Relaxed structures: Ca2SnO4

In Ca2SnO4, one Sn atom in 4 was replaced by Si, V or Pb. All runs used one cell of 28 atoms, in which the atoms and the lattice relaxed.

Si substituting for Sn in Ca2SnO4 (Pbam), 1 in 4, relaxed in HSE06:
{"group": "C2/m", "cell": {"a": 11.399, "b": 6.405, "c": 9.597, "beta": 90.99}, "sites": [["Ca", "8j", 0.036, 0.2543, 0.6887], ["Ca", "8j", 0.2138, 0.2519, 0.175], ["O", "4i", 0.0596, 0.5, 0.1678], ["O", "4i", 0.0693, 0, 0.1917], ["O", "4i", 0.1829, 0, 0.6959], ["O", "4i", 0.1851, 0.5, 0.6936], ["O", "8j", 0.106, 0.2724, 0.9527], ["O", "8j", 0.1353, 0.2531, 0.4498], ["Si", "2b", 0, 0.5, 0], ["Sn", "2a", 0, 0, 0], ["Sn", "4i", 0.248, 0, 0.4994]]}

Si substituting for Sn in Ca2SnO4 (Pbam), 1 in 4, relaxed in PBEsol:
{"group": "C2/m", "cell": {"a": 11.378, "b": 6.411, "c": 9.533, "beta": 90.87}, "sites": [["Ca", "8j", 0.0364, 0.2545, 0.6886], ["Ca", "8j", 0.2135, 0.2521, 0.175], ["O", "4i", 0.0601, 0.5, 0.1701], ["O", "4i", 0.0699, 0, 0.1941], ["O", "4i", 0.1822, 0, 0.6986], ["O", "4i", 0.1849, 0.5, 0.6962], ["O", "8j", 0.1068, 0.2739, 0.9518], ["O", "8j", 0.134, 0.2534, 0.4493], ["Si", "2b", 0, 0.5, 0], ["Sn", "2a", 0, 0, 0], ["Sn", "4i", 0.2478, 0, 0.4994]]}

Si substituting for Sn in Ca2SnO4 (Pbam), 1 in 4, relaxed in r2SCAN:
{"group": "C2/m", "cell": {"a": 11.413, "b": 6.417, "c": 9.576, "beta": 90.91}, "sites": [["Ca", "8j", 0.036, 0.2545, 0.6885], ["Ca", "8j", 0.2138, 0.252, 0.1749], ["O", "4i", 0.0598, 0.5, 0.1683], ["O", "4i", 0.0696, 0, 0.1926], ["O", "4i", 0.1825, 0, 0.6967], ["O", "4i", 0.1851, 0.5, 0.6945], ["O", "8j", 0.1062, 0.2729, 0.9519], ["O", "8j", 0.135, 0.2534, 0.4493], ["Si", "2b", 0, 0.5, 0], ["Sn", "2a", 0, 0, 0], ["Sn", "4i", 0.2479, 0, 0.4993]]}

Si substituting for Sn in Ca2SnO4 (Pbam), 1 in 4, relaxed in r2SCAN+rVV10:
{"group": "C2/m", "cell": {"a": 11.383, "b": 6.4, "c": 9.535, "beta": 90.85}, "sites": [["Ca", "8j", 0.0361, 0.2546, 0.6882], ["Ca", "8j", 0.2138, 0.2521, 0.1748], ["O", "4i", 0.0599, 0.5, 0.1689], ["O", "4i", 0.0697, 0, 0.1931], ["O", "4i", 0.1823, 0, 0.6972], ["O", "4i", 0.1852, 0.5, 0.695], ["O", "8j", 0.1064, 0.2731, 0.9516], ["O", "8j", 0.1347, 0.2535, 0.4493], ["Si", "2b", 0, 0.5, 0], ["Sn", "2a", 0, 0, 0], ["Sn", "4i", 0.2478, 0, 0.4993]]}

V substituting for Sn in Ca2SnO4 (Pbam), 1 in 4, spin-polarized, relaxed in HSE06:
{"group": "C2/m", "cell": {"a": 11.429, "b": 6.482, "c": 9.617, "beta": 90.86}, "sites": [["Ca", "8j", 0.0366, 0.251, 0.6861], ["Ca", "8j", 0.2139, 0.2504, 0.1762], ["O", "4i", 0.0622, 0.5, 0.1772], ["O", "4i", 0.0686, 0, 0.1937], ["O", "4i", 0.1837, 0.5, 0.6938], ["O", "4i", 0.1839, 0, 0.6943], ["O", "8j", 0.1101, 0.2573, 0.9525], ["O", "8j", 0.1357, 0.2517, 0.4511], ["Sn", "2a", 0, 0, 0], ["Sn", "4i", 0.2491, 0, 0.4992], ["V", "2b", 0, 0.5, 0]]}

V substituting for Sn in Ca2SnO4 (Pbam), 1 in 4, spin-polarized, relaxed in PBEsol:
{"group": "C2/m", "cell": {"a": 11.4, "b": 6.489, "c": 9.539, "beta": 90.8}, "sites": [["Ca", "8j", 0.0371, 0.2515, 0.6863], ["Ca", "8j", 0.2132, 0.2508, 0.1761], ["O", "4i", 0.0626, 0.5, 0.1797], ["O", "4i", 0.0694, 0, 0.1967], ["O", "4i", 0.1832, 0, 0.6973], ["O", "4i", 0.1836, 0.5, 0.6967], ["O", "8j", 0.1105, 0.2597, 0.9517], ["O", "8j", 0.1344, 0.252, 0.4505], ["Sn", "2a", 0, 0, 0], ["Sn", "4i", 0.2489, 0, 0.4991], ["V", "2b", 0, 0.5, 0]]}

V substituting for Sn in Ca2SnO4 (Pbam), 1 in 4, spin-polarized, relaxed in r2SCAN:
{"group": "C2/m", "cell": {"a": 11.443, "b": 6.497, "c": 9.592, "beta": 90.82}, "sites": [["Ca", "8j", 0.0368, 0.2512, 0.686], ["Ca", "8j", 0.2137, 0.2505, 0.1763], ["O", "4i", 0.0625, 0.5, 0.1786], ["O", "4i", 0.0688, 0, 0.1948], ["O", "4i", 0.1836, 0, 0.6952], ["O", "4i", 0.1837, 0.5, 0.6948], ["O", "8j", 0.1104, 0.2572, 0.9517], ["O", "8j", 0.1354, 0.2519, 0.4505], ["Sn", "2a", 0, 0, 0], ["Sn", "4i", 0.249, 0, 0.4991], ["V", "2b", 0, 0.5, 0]]}

V substituting for Sn in Ca2SnO4 (Pbam), 1 in 4, spin-polarized, relaxed in r2SCAN+rVV10:
{"group": "C2/m", "cell": {"a": 11.414, "b": 6.48, "c": 9.548, "beta": 90.79}, "sites": [["Ca", "8j", 0.0368, 0.2513, 0.6858], ["Ca", "8j", 0.2136, 0.2506, 0.1762], ["O", "4i", 0.0627, 0.5, 0.1792], ["O", "4i", 0.0689, 0, 0.1954], ["O", "4i", 0.1834, 0, 0.6957], ["O", "4i", 0.1837, 0.5, 0.6954], ["O", "8j", 0.1105, 0.2575, 0.9514], ["O", "8j", 0.1352, 0.252, 0.4504], ["Sn", "2a", 0, 0, 0], ["Sn", "4i", 0.2489, 0, 0.4991], ["V", "2b", 0, 0.5, 0]]}

Pb substituting for Sn in Ca2SnO4 (Pbam), 1 in 4, relaxed in HSE06:
{"group": "C2/m", "cell": {"a": 11.508, "b": 6.579, "c": 9.759, "beta": 90.15}, "sites": [["Ca", "8j", 0.0353, 0.2519, 0.3201], ["Ca", "8j", 0.215, 0.251, 0.8167], ["O", "4i", 0.0669, 0.5, 0.8068], ["O", "4i", 0.0696, 0, 0.8013], ["O", "4i", 0.1815, 0, 0.3082], ["O", "4i", 0.1826, 0.5, 0.3096], ["O", "8j", 0.1166, 0.2606, 0.0478], ["O", "8j", 0.1371, 0.2507, 0.5473], ["Pb", "2a", 0, 0, 0], ["Sn", "2b", 0, 0.5, 0], ["Sn", "4i", 0.2494, 0, 0.4998]]}

Pb substituting for Sn in Ca2SnO4 (Pbam), 1 in 4, relaxed in PBEsol:
{"group": "C2/m", "cell": {"a": 11.496, "b": 6.587, "c": 9.684, "beta": 90.13}, "sites": [["Ca", "8j", 0.0359, 0.2519, 0.32], ["Ca", "8j", 0.2143, 0.2511, 0.8164], ["O", "4i", 0.0673, 0.5, 0.8042], ["O", "4i", 0.0704, 0, 0.7975], ["O", "4i", 0.1809, 0, 0.3055], ["O", "4i", 0.1822, 0.5, 0.3069], ["O", "8j", 0.1181, 0.2613, 0.0486], ["O", "8j", 0.1359, 0.2508, 0.5481], ["Pb", "2a", 0, 0, 0], ["Sn", "2b", 0, 0.5, 0], ["Sn", "4i", 0.2493, 0, 0.4998]]}

Pb substituting for Sn in Ca2SnO4 (Pbam), 1 in 4, relaxed in r2SCAN:
{"group": "C2/m", "cell": {"a": 11.529, "b": 6.596, "c": 9.729, "beta": 90.12}, "sites": [["Ca", "8j", 0.0356, 0.2521, 0.3201], ["Ca", "8j", 0.2147, 0.2511, 0.8165], ["O", "4i", 0.067, 0.5, 0.8058], ["O", "4i", 0.0701, 0, 0.7993], ["O", "4i", 0.1812, 0, 0.3072], ["O", "4i", 0.1825, 0.5, 0.3087], ["O", "8j", 0.1172, 0.2617, 0.0486], ["O", "8j", 0.1369, 0.2508, 0.548], ["Pb", "2a", 0, 0, 0], ["Sn", "2b", 0, 0.5, 0], ["Sn", "4i", 0.2493, 0, 0.4998]]}

Pb substituting for Sn in Ca2SnO4 (Pbam), 1 in 4, relaxed in r2SCAN+rVV10:
{"group": "C2/m", "cell": {"a": 11.5, "b": 6.579, "c": 9.68, "beta": 90.1}, "sites": [["Ca", "8j", 0.0357, 0.2521, 0.3202], ["Ca", "8j", 0.2145, 0.2511, 0.8167], ["O", "4i", 0.0671, 0.5, 0.8052], ["O", "4i", 0.0701, 0, 0.7987], ["O", "4i", 0.1811, 0, 0.3065], ["O", "4i", 0.1825, 0.5, 0.308], ["O", "8j", 0.1174, 0.2616, 0.0488], ["O", "8j", 0.1367, 0.2508, 0.5483], ["Pb", "2a", 0, 0, 0], ["Sn", "2b", 0, 0.5, 0], ["Sn", "4i", 0.2493, 0, 0.4998]]}
